Relaxed structures: In5AlP4Sb2

In In5AlP4Sb2, one P atom in 8 (site 2 of 4) was replaced by Ge or As. All runs used one cell of 24 atoms, in which the atoms and the lattice relaxed.

In5AlP4Sb2 (P1), relaxed in r2SCAN (our DFT code):
24
Lattice="-2.4758 4.2845 6.9831 2.4761 4.2829 -6.982 -8.6599 -2.1431 -6.9807" pbc="T T T"
P -6.224 2.141 -11.393
Sb -7.331 -0.002 -7.792
Sb -3.777 2.141 -7.808
Sb -7.331 4.282 -7.792
In 2.32 4.282 -6.947
Al -4.91 -0.001 -6.765
Al -4.91 4.283 -6.764
P -4.92 -0.001 -4.399
P -8.7 2.142 -4.41
P -1.211 2.141 -4.358
P -4.92 4.283 -4.398
In -6.221 2.141 -3.657
In -6.22 6.425 -3.656
In -2.446 4.283 -3.508
P -2.508 0 -0.903
P -2.507 4.283 -0.903
Sb -6.253 2.142 -0.825
In -3.613 2.141 0.033
In -0.156 4.283 0.035
In -3.613 6.425 0.034
P -3.687 2.142 2.625
In -1.216 2.143 3.396
In -1.216 6.427 3.397
In -4.922 4.284 3.474

In5AlP4Sb2 (P1), relaxed in PBEsol (our DFT code):
24
Lattice="-2.4708 4.2573 6.9599 2.4715 4.2545 -6.9579 -8.6296 -2.1303 -6.9524" pbc="T T T"
P -6.198 2.126 -11.353
Sb -7.296 -0.004 -7.768
Sb -3.76 2.127 -7.787
Sb -7.295 4.252 -7.767
In 2.305 4.253 -6.923
Al -4.887 -0.001 -6.725
Al -4.886 4.254 -6.724
P -4.899 -0.001 -4.364
P -8.669 2.128 -4.395
P -4.899 4.255 -4.363
P -1.206 2.127 -4.342
In -6.201 2.126 -3.648
In -6.201 6.382 -3.647
In -2.433 4.255 -3.493
P -2.503 -0.001 -0.901
P -2.503 4.255 -0.9
Sb -6.232 2.128 -0.828
In -3.603 2.127 0.039
In -0.166 4.254 0.036
In -3.603 6.383 0.04
P -3.677 2.129 2.617
In -1.217 2.13 3.377
In -1.217 6.386 3.378
In -4.904 4.256 3.466

In5AlP4Sb2 (P1), relaxed in SG4 (VASP):
24
Lattice="-2.4679 4.251 6.9497 2.4686 4.2479 -6.9476 -8.6197 -2.1272 -6.9423" pbc="T T T"
P -6.192 2.123 -11.339
Sb -7.283 -0.004 -7.753
Sb -3.759 2.124 -7.778
Sb -7.282 4.246 -7.752
In 2.295 4.246 -6.916
Al -4.878 -0.001 -6.702
Al -4.877 4.248 -6.701
P -8.661 2.125 -4.391
P -4.891 -0.001 -4.349
P -1.203 2.123 -4.335
P -4.89 4.249 -4.348
In -6.198 2.124 -3.652
In -6.197 6.373 -3.651
In -2.426 4.247 -3.49
P -2.505 -0.001 -0.904
P -2.505 4.248 -0.902
Sb -6.228 2.125 -0.83
In -3.599 2.123 0.039
In -0.174 4.248 0.033
In -3.599 6.373 0.04
P -3.671 2.125 2.613
In -1.213 2.127 3.371
In -1.213 6.376 3.372
In -4.894 4.249 3.459

In5AlP4Sb2 (P1), relaxed in r2SCAN+SOC (our DFT code):
24
Lattice="-2.4758 4.2829 6.9813 2.4761 4.2813 -6.9803 -8.6571 -2.1422 -6.978" pbc="T T T"
P -6.221 2.141 -11.388
Sb -7.33 -0.002 -7.789
Sb -3.774 2.141 -7.806
Sb -7.33 4.28 -7.789
In 2.318 4.28 -6.944
Al -4.909 -0.001 -6.764
Al -4.909 4.281 -6.763
P -4.918 -0.001 -4.398
P -8.697 2.141 -4.407
P -1.21 2.141 -4.357
P -4.918 4.282 -4.398
In -6.218 2.14 -3.655
In -6.217 6.422 -3.655
In -2.445 4.281 -3.507
P -2.507 0 -0.904
P -2.507 4.282 -0.903
Sb -6.25 2.141 -0.825
In -3.612 2.14 0.034
In -0.157 4.281 0.037
In -3.612 6.422 0.034
P -3.686 2.141 2.624
In -1.216 2.142 3.396
In -1.216 6.424 3.396
In -4.921 4.282 3.473

In5AlP4Sb2 (P1), relaxed in HSE06 (our DFT code):
24
Lattice="-2.473 4.2762 6.9725 2.4728 4.2779 -6.9736 -8.6567 -2.1373 -6.9733" pbc="T T T"
P -6.222 2.141 -11.379
Sb -7.331 0.001 -7.785
Sb -3.774 2.139 -7.801
Sb -7.331 4.278 -7.786
In 2.317 4.278 -6.936
Al -4.911 0.001 -6.76
Al -4.911 4.278 -6.761
P -4.919 0.001 -4.394
P -8.695 2.14 -4.406
P -1.212 2.139 -4.353
P -4.919 4.278 -4.394
In -6.218 2.139 -3.655
In -6.218 6.416 -3.656
In -2.447 4.278 -3.506
P -2.504 0 -0.902
P -2.504 4.277 -0.903
Sb -6.247 2.139 -0.828
In -3.611 2.139 0.033
In -0.156 4.277 0.037
In -3.611 6.416 0.032
P -3.685 2.138 2.62
In -1.215 2.139 3.39
In -1.216 6.416 3.39
In -4.92 4.277 3.467

In5AlP4Sb2 (P1), relaxed in PBE0 (our DFT code):
24
Lattice="-2.4713 4.271 6.9648 2.4704 4.2737 -6.9668 -8.6492 -2.1337 -6.9659" pbc="T T T"
P -6.217 2.14 -11.367
Sb -7.326 0.002 -7.778
Sb -3.77 2.138 -7.794
Sb -7.326 4.275 -7.779
In 2.314 4.274 -6.93
Al -4.907 0.002 -6.753
Al -4.907 4.274 -6.754
P -4.915 0.002 -4.388
P -8.688 2.138 -4.401
P -4.915 4.274 -4.389
P -1.211 2.137 -4.348
In -6.213 2.138 -3.652
In -6.213 6.41 -3.653
In -2.445 4.274 -3.503
P -2.502 0 -0.901
P -2.503 4.273 -0.902
Sb -6.241 2.137 -0.828
In -3.608 2.137 0.033
In -0.157 4.272 0.036
In -3.608 6.409 0.032
P -3.682 2.136 2.618
In -1.215 2.136 3.386
In -1.215 6.408 3.385
In -4.916 4.272 3.463

Ge substituting for P (site 2 of 4) in In5AlP4Sb2 (P1), 1 in 8, relaxed in r2SCAN (our DFT code):
24
Lattice="-2.485 4.2909 7.0259 2.4834 4.2422 -6.9966 -8.7418 -2.1556 -7.0353" pbc="T T T"
P -6.303 2.119 -11.44
Sb -3.804 2.097 -7.878
Sb -7.417 4.245 -7.867
Sb -7.373 -0.02 -7.845
Al -4.991 4.214 -6.855
In 2.292 4.25 -6.937
Al -4.954 -0.026 -6.774
P -4.967 -0.011 -4.409
P -8.755 2.106 -4.407
P -1.197 2.119 -4.355
Ge -4.933 4.269 -4.407
In -6.263 2.126 -3.71
In -6.284 6.381 -3.696
In -2.47 4.251 -3.496
P -2.533 0.002 -0.91
Sb -6.302 2.132 -0.855
P -2.502 4.266 -0.869
In -3.66 2.138 0.047
In -0.178 4.256 0.102
In -3.649 6.394 0.075
P -3.721 2.152 2.636
In -1.276 2.15 3.381
In -1.216 6.403 3.419
In -4.963 4.285 3.494

Ge substituting for P (site 2 of 4) in In5AlP4Sb2 (P1), 1 in 8, relaxed in PBEsol (our DFT code):
24
Lattice="-2.4653 4.2568 6.9776 2.4628 4.2367 -6.9662 -8.7084 -2.13 -7.0049" pbc="T T T"
P -6.285 2.133 -11.395
Sb -3.796 2.106 -7.853
Sb -7.343 -0.002 -7.811
Sb -7.391 4.24 -7.845
In 2.268 4.247 -6.915
Al -4.976 4.227 -6.83
Al -4.933 -0.009 -6.738
P -4.943 -0.005 -4.376
P -8.718 2.103 -4.399
Ge -4.905 4.248 -4.382
P -1.194 2.115 -4.336
In -6.244 2.12 -3.713
In -6.265 6.362 -3.712
In -2.451 4.236 -3.482
P -2.527 0.003 -0.907
Sb -6.273 2.129 -0.879
P -2.496 4.246 -0.874
In -3.649 2.128 0.036
In -0.183 4.237 0.09
In -3.636 6.366 0.058
P -3.704 2.134 2.613
In -1.271 2.136 3.354
In -1.204 6.367 3.387
In -4.932 4.258 3.466

Ge substituting for P (site 2 of 4) in In5AlP4Sb2 (P1), 1 in 8, relaxed in SG4 (VASP):
24
Lattice="-2.4846 4.239 7.0038 2.483 4.1831 -6.9699 -8.7035 -2.1315 -6.999" pbc="T T T"
P -6.27 2.09 -11.397
Sb -3.787 2.063 -7.867
Sb -7.316 -0.02 -7.808
Sb -7.359 4.183 -7.83
In 2.269 4.189 -6.915
Al -4.955 4.149 -6.782
Al -4.917 -0.033 -6.71
P -4.935 -0.014 -4.358
P -8.713 2.075 -4.38
Ge -4.888 4.217 -4.352
P -1.181 2.088 -4.338
In -6.242 2.101 -3.707
In -6.275 6.295 -3.692
In -2.435 4.192 -3.467
P -2.534 0.002 -0.911
Sb -6.289 2.101 -0.87
P -2.5 4.21 -0.863
In -3.665 2.109 0.05
In -0.201 4.201 0.112
In -3.649 6.31 0.084
P -3.712 2.128 2.624
In -1.284 2.127 3.366
In -1.213 6.321 3.405
In -4.945 4.231 3.493

Ge substituting for P (site 2 of 4) in In5AlP4Sb2 (P1), 1 in 8, relaxed in r2SCAN+SOC (our DFT code):
24
Lattice="-2.4937 4.2804 7.0322 2.4899 4.2363 -7.0065 -8.7365 -2.1463 -7.0315" pbc="T T T"
P -6.293 2.121 -11.443
Sb -3.799 2.097 -7.883
Sb -7.406 4.242 -7.87
Sb -7.365 -0.015 -7.847
Al -4.977 4.214 -6.853
In 2.294 4.242 -6.942
Al -4.946 -0.022 -6.771
P -4.964 -0.009 -4.406
P -8.753 2.104 -4.401
P -1.195 2.117 -4.359
Ge -4.932 4.262 -4.411
In -6.258 2.128 -3.708
In -6.281 6.367 -3.695
In -2.473 4.245 -3.5
P -2.534 0.003 -0.909
Sb -6.302 2.133 -0.855
P -2.502 4.26 -0.87
In -3.661 2.136 0.051
In -0.183 4.249 0.106
In -3.654 6.383 0.077
P -3.727 2.148 2.64
In -1.283 2.145 3.383
In -1.224 6.389 3.417
In -4.971 4.277 3.499

Ge substituting for P (site 2 of 4) in In5AlP4Sb2 (P1), 1 in 8, relaxed in HSE06 (our DFT code):
24
Lattice="-2.4659 4.2667 6.984 2.4668 4.2691 -6.9853 -8.7653 -2.1336 -7.0315" pbc="T T T"
P -6.334 2.154 -11.432
Sb -3.823 2.128 -7.862
Sb -7.449 4.266 -7.884
Sb -7.401 0.002 -7.842
Al -5.029 4.266 -6.878
In 2.275 4.28 -6.932
Al -4.982 0 -6.778
P -4.979 -0.001 -4.41
P -8.772 2.116 -4.426
P -1.205 2.13 -4.35
Ge -4.937 4.268 -4.408
In -6.286 2.128 -3.727
In -6.302 6.405 -3.735
In -2.466 4.265 -3.501
P -2.534 0.002 -0.911
Sb -6.297 2.138 -0.878
P -2.502 4.267 -0.882
In -3.659 2.139 0.03
In -3.646 6.399 0.044
In -0.176 4.258 0.084
P -3.713 2.139 2.613
In -1.268 2.143 3.356
In -1.206 6.393 3.384
In -4.952 4.272 3.457

As substituting for P (site 2 of 4) in In5AlP4Sb2 (P1), 1 in 8, relaxed in r2SCAN (our DFT code):
24
Lattice="-2.482 4.2962 7.0036 2.4824 4.2944 -7.0024 -8.6851 -2.149 -7.0023" pbc="T T T"
P -6.261 2.155 -11.427
In -3.786 2.183 -10.66
Sb -7.353 -0.002 -7.817
Sb -3.782 2.14 -7.833
Sb -7.365 4.293 -7.829
In 2.328 4.295 -6.965
Al -4.93 -0.001 -6.786
Al -4.925 4.295 -6.846
P -4.936 -0.001 -4.416
P -8.731 2.14 -4.417
P -1.202 2.139 -4.37
As -4.93 4.295 -4.407
In -6.26 2.109 -3.655
In -2.398 4.293 -3.494
P -2.511 0 -0.905
P -2.499 4.295 -0.889
Sb -6.266 2.155 -0.831
In -3.622 2.146 0.03
In -3.619 6.444 0.035
In -0.146 4.293 0.05
P -3.702 2.156 2.626
In -1.24 2.153 3.398
In -1.212 6.44 3.408
In -4.94 4.297 3.487

As substituting for P (site 2 of 4) in In5AlP4Sb2 (P1), 1 in 8, relaxed in PBEsol (our DFT code):
24
Lattice="-2.4769 4.2699 6.9811 2.4777 4.2668 -6.979 -8.6564 -2.1367 -6.9755" pbc="T T T"
P -6.239 2.141 -11.391
In -3.776 2.17 -10.629
Sb -7.32 -0.004 -7.794
Sb -3.766 2.124 -7.813
Sb -7.332 4.264 -7.806
In 2.313 4.267 -6.942
Al -4.902 4.267 -6.809
Al -4.909 -0.002 -6.747
P -4.916 -0.002 -4.382
P -8.702 2.125 -4.402
P -1.197 2.124 -4.355
As -4.908 4.268 -4.373
In -6.244 2.094 -3.647
In -2.382 4.265 -3.478
P -2.507 -0.001 -0.903
P -2.494 4.268 -0.885
Sb -6.244 2.144 -0.833
In -3.611 2.132 0.034
In -3.608 6.403 0.04
In -0.155 4.265 0.051
P -3.694 2.144 2.617
In -1.243 2.141 3.38
In -1.213 6.4 3.389
In -4.923 4.27 3.48

As substituting for P (site 2 of 4) in In5AlP4Sb2 (P1), 1 in 8, relaxed in SG4 (VASP):
24
Lattice="-2.4753 4.2653 6.9744 2.4762 4.262 -6.9721 -8.6514 -2.1346 -6.9689" pbc="T T T"
P -6.239 2.139 -11.382
In -3.78 2.169 -10.629
Sb -7.311 -0.004 -7.785
Sb -3.765 2.12 -7.81
Sb -7.322 4.26 -7.797
In 2.306 4.262 -6.938
Al -4.895 4.262 -6.794
Al -4.903 -0.002 -6.73
P -4.911 -0.002 -4.371
P -8.7 2.122 -4.399
As -4.902 4.263 -4.361
P -1.195 2.121 -4.349
In -6.245 2.089 -3.653
In -2.374 4.26 -3.473
P -2.509 -0.001 -0.904
P -2.495 4.263 -0.885
Sb -6.242 2.142 -0.837
In -3.608 2.129 0.035
In -3.605 6.396 0.042
In -0.16 4.261 0.05
P -3.692 2.141 2.615
In -1.243 2.138 3.374
In -1.21 6.393 3.384
In -4.917 4.266 3.476

As substituting for P (site 2 of 4) in In5AlP4Sb2 (P1), 1 in 8, relaxed in r2SCAN+SOC (our DFT code):
24
Lattice="-2.4818 4.2947 7.0017 2.4821 4.293 -7.0005 -8.6821 -2.1482 -6.9997" pbc="T T T"
P -6.258 2.154 -11.423
In -3.784 2.183 -10.657
Sb -7.352 -0.002 -7.814
Sb -3.781 2.139 -7.831
Sb -7.363 4.292 -7.827
In 2.327 4.293 -6.963
Al -4.929 -0.001 -6.785
Al -4.924 4.293 -6.843
P -4.934 -0.001 -4.415
P -8.727 2.139 -4.414
P -1.201 2.138 -4.369
As -4.927 4.294 -4.405
In -6.258 2.108 -3.654
In -2.397 4.291 -3.493
P -2.511 0 -0.905
P -2.499 4.293 -0.889
Sb -6.263 2.154 -0.831
In -3.62 2.145 0.03
In -3.618 6.441 0.035
In -0.147 4.291 0.051
P -3.701 2.155 2.625
In -1.24 2.152 3.398
In -1.212 6.438 3.407
In -4.938 4.296 3.486

As substituting for P (site 2 of 4) in In5AlP4Sb2 (P1), 1 in 8, relaxed in HSE06 (our DFT code):
24
Lattice="-2.4792 4.2882 6.9932 2.4789 4.29 -6.9944 -8.6829 -2.1433 -6.9957" pbc="T T T"
P -6.261 2.155 -11.414
In -3.788 2.184 -10.65
Sb -7.355 0.001 -7.811
Sb -3.781 2.138 -7.827
Sb -7.367 4.29 -7.825
In 2.325 4.291 -6.955
Al -4.933 0.001 -6.782
Al -4.927 4.29 -6.845
P -4.936 0 -4.411
P -8.727 2.138 -4.413
P -1.203 2.137 -4.365
As -4.929 4.29 -4.404
In -6.259 2.107 -3.654
In -2.398 4.288 -3.491
P -2.508 0 -0.904
P -2.496 4.289 -0.888
Sb -6.261 2.152 -0.834
In -3.62 2.143 0.029
In -3.618 6.435 0.033
In -0.146 4.288 0.051
P -3.7 2.152 2.621
In -1.24 2.149 3.393
In -1.212 6.43 3.401
In -4.938 4.29 3.481

As substituting for P (site 2 of 4) in In5AlP4Sb2 (P1), 1 in 8, relaxed in PBE0 (our DFT code):
24
Lattice="-2.4775 4.2829 6.9854 2.4765 4.2857 -6.9875 -8.6755 -2.1395 -6.9881" pbc="T T T"
P -6.255 2.154 -11.403
In -3.785 2.183 -10.639
Sb -7.349 0.003 -7.803
Sb -3.777 2.136 -7.82
Sb -7.361 4.287 -7.817
In 2.322 4.287 -6.948
Al -4.928 0.001 -6.774
Al -4.923 4.286 -6.838
P -4.932 0.001 -4.405
P -8.72 2.136 -4.408
P -1.202 2.135 -4.36
As -4.925 4.287 -4.399
In -6.254 2.106 -3.65
In -2.397 4.284 -3.488
P -2.506 0 -0.903
P -2.495 4.284 -0.888
Sb -6.254 2.15 -0.834
In -3.617 2.141 0.029
In -3.615 6.428 0.033
In -0.146 4.283 0.051
P -3.697 2.15 2.619
In -1.239 2.146 3.388
In -1.212 6.422 3.396
In -4.934 4.286 3.477
